Relaxed structures: Sn2AsF

Hydrostatic pressure was applied to Sn2AsF. The atoms and the lattice relaxed at each pressure.

Sn2AsF (Pmn21), unstable to distortion according to a learned potential, relaxed in LDA (CP2K):
{"group": "Pmn2_1", "cell": {"a": 3.914, "b": 9.534, "c": 5.05}, "sites": [["As", "2a", 0, 0.3799, 0.9694], ["F", "2a", 0, 0.924, 0.6014], ["Sn", "2a", 0, 0.1517, 0.3012], ["Sn", "2a", 0, 0.6455, 0.128]]}

Sn2AsF (Pmn21), at 0.5 GPa, relaxed in rev-vdW-DF2 (Quantum ESPRESSO):
{"group": "Pmn2_1", "cell": {"a": 3.984, "b": 9.79, "c": 5.121}, "sites": [["As", "2a", 0, 0.3818, 0.9757], ["F", "2a", 0, 0.9178, 0.5954], ["Sn", "2a", 0, 0.1525, 0.2972], ["Sn", "2a", 0, 0.6461, 0.1317]]}

Sn2AsF (Pmn21), at 0.5 GPa, relaxed in LDA (CP2K):
{"group": "Pmn2_1", "cell": {"a": 3.907, "b": 9.541, "c": 4.975}, "sites": [["As", "2a", 0, 0.381, 0.9746], ["F", "2a", 0, 0.92, 0.5921], ["Sn", "2a", 0, 0.1512, 0.3035], ["Sn", "2a", 0, 0.6469, 0.1298]]}

Sn2AsF (Pmn21), at 1 GPa, relaxed in rev-vdW-DF2 (Quantum ESPRESSO):
{"group": "Pmn2_1", "cell": {"a": 3.977, "b": 9.778, "c": 5.047}, "sites": [["As", "2a", 0, 0.3821, 0.9789], ["F", "2a", 0, 0.917, 0.5896], ["Sn", "2a", 0, 0.1515, 0.3003], ["Sn", "2a", 0, 0.6472, 0.1312]]}

Sn2AsF (Pmn21), at 1 GPa, relaxed in LDA (CP2K):
{"group": "Pmn2_1", "cell": {"a": 3.902, "b": 9.55, "c": 4.898}, "sites": [["As", "2a", 0, 0.3821, 0.98], ["F", "2a", 0, 0.9158, 0.5826], ["Sn", "2a", 0, 0.1507, 0.3056], ["Sn", "2a", 0, 0.6483, 0.1318]]}

Sn2AsF (Pmn21), at 1.5 GPa, relaxed in rev-vdW-DF2 (Quantum ESPRESSO):
{"group": "Pmn2_1", "cell": {"a": 3.97, "b": 9.78, "c": 4.973}, "sites": [["As", "2a", 0, 0.3825, 0.9826], ["F", "2a", 0, 0.9156, 0.5833], ["Sn", "2a", 0, 0.1507, 0.3032], ["Sn", "2a", 0, 0.6479, 0.131]]}

Sn2AsF (Pmn21), at 1.5 GPa, relaxed in LDA (CP2K):
{"group": "Pmn2_1", "cell": {"a": 3.899, "b": 9.608, "c": 4.767}, "sites": [["As", "2a", 0, 0.3828, 0.9879], ["F", "2a", 0, 0.9122, 0.57], ["Sn", "2a", 0, 0.1492, 0.3105], ["Sn", "2a", 0, 0.6494, 0.1316]]}
